Relaxed structures: RePtS2Te2

Films of RePtS2Te2 with (110) faces were cut to different thicknesses. Each has the bulk's composition, and bare surfaces. Indices refer to the conventional cell of the ordered crystal (Imm2). The in-plane lattice was held at the bulk's, and all atoms relaxed.

The (110) surface of RePtS2Te2 (Imm2), 5.1 Å film, relaxed in PBEsol (VASP):
12
Lattice="7.3655 0 0 -0.216 7.3623 0 0 0 15.7266" pbc="T T F"
Te 6.979 4.728 6.255
S 3.156 4.874 6.281
S 2.995 1.781 6.369
Te 6.798 1.558 6.864
Pt 4.901 3.329 6.932
Re 1.58 3.34 7.189
Re 3.173 4.981 8.537
Pt 3.281 1.662 8.794
Te 4.892 7.179 8.863
S 1.686 3.36 9.445
S 4.773 3.612 9.357
Te 1.727 6.906 9.472

The (110) surface of RePtS2Te2 (Imm2), 10.2 Å film, relaxed in PBEsol (VASP):
24
Lattice="7.3655 0 0 -0.216 7.3623 0 0 0 20.8343" pbc="T T F"
S 3.076 1.734 6.684
Te 6.814 1.651 6.731
S 3.058 4.875 6.668
Te 6.908 4.924 6.764
Pt 4.865 3.329 7.11
Re 1.456 3.25 7.363
Re 3.082 4.66 8.984
Pt 3.09 1.433 9.106
Te 1.262 6.709 9.077
Te 4.712 6.847 9.089
S 4.766 3.245 9.534
S 1.378 3.135 9.582
S 6.82 1.154 11.253
S 6.594 5.127 11.301
Te 2.992 5.076 11.746
Pt 0.991 6.856 11.728
Te 3.245 1.166 11.757
Re 5.13 6.769 11.85
Re 6.708 1.073 13.472
Pt 6.512 5.026 13.724
Te 4.978 2.937 14.07
Te 0.882 3.127 14.103
S 4.915 6.787 14.166
S 0.689 6.861 14.151

The (110) surface of RePtS2Te2 (Imm2), 15.3 Å film, relaxed in PBEsol (VASP):
36
Lattice="7.3655 0 0 -0.216 7.3623 0 0 0 25.942" pbc="T T F"
S 3.099 1.729 6.639
Te 6.833 1.655 6.725
S 3.097 4.889 6.661
Te 6.921 4.92 6.781
Pt 4.884 3.324 7.136
Re 1.502 3.246 7.332
Re 3.084 4.669 8.971
Pt 3.06 1.407 9.07
Te 1.21 6.689 9.068
Te 4.73 6.866 9.194
S 1.382 3.13 9.542
S 4.734 3.227 9.553
S 6.781 1.145 11.652
Te 3.079 1.16 11.717
Te 2.955 5.023 11.717
Pt 0.91 6.741 11.708
S 6.477 5.092 11.803
Re 4.969 6.872 12.019
Re 6.423 0.785 13.923
S 0.666 6.692 14.138
Te 4.712 2.841 14.225
Te 0.847 2.852 14.225
Pt 6.435 4.845 14.234
S 4.619 6.503 14.29
S 2.695 1.126 16.389
S 2.693 4.48 16.4
Te 6.422 1.023 16.748
Pt 4.464 2.853 16.872
Te 6.496 4.547 16.874
Re 1.204 2.733 16.971
Re 2.58 4.356 18.61
Pt 2.602 0.974 18.806
Te 0.85 6.253 19.161
Te 4.111 6.437 19.217
S 0.985 2.714 19.281
S 4.143 2.804 19.303
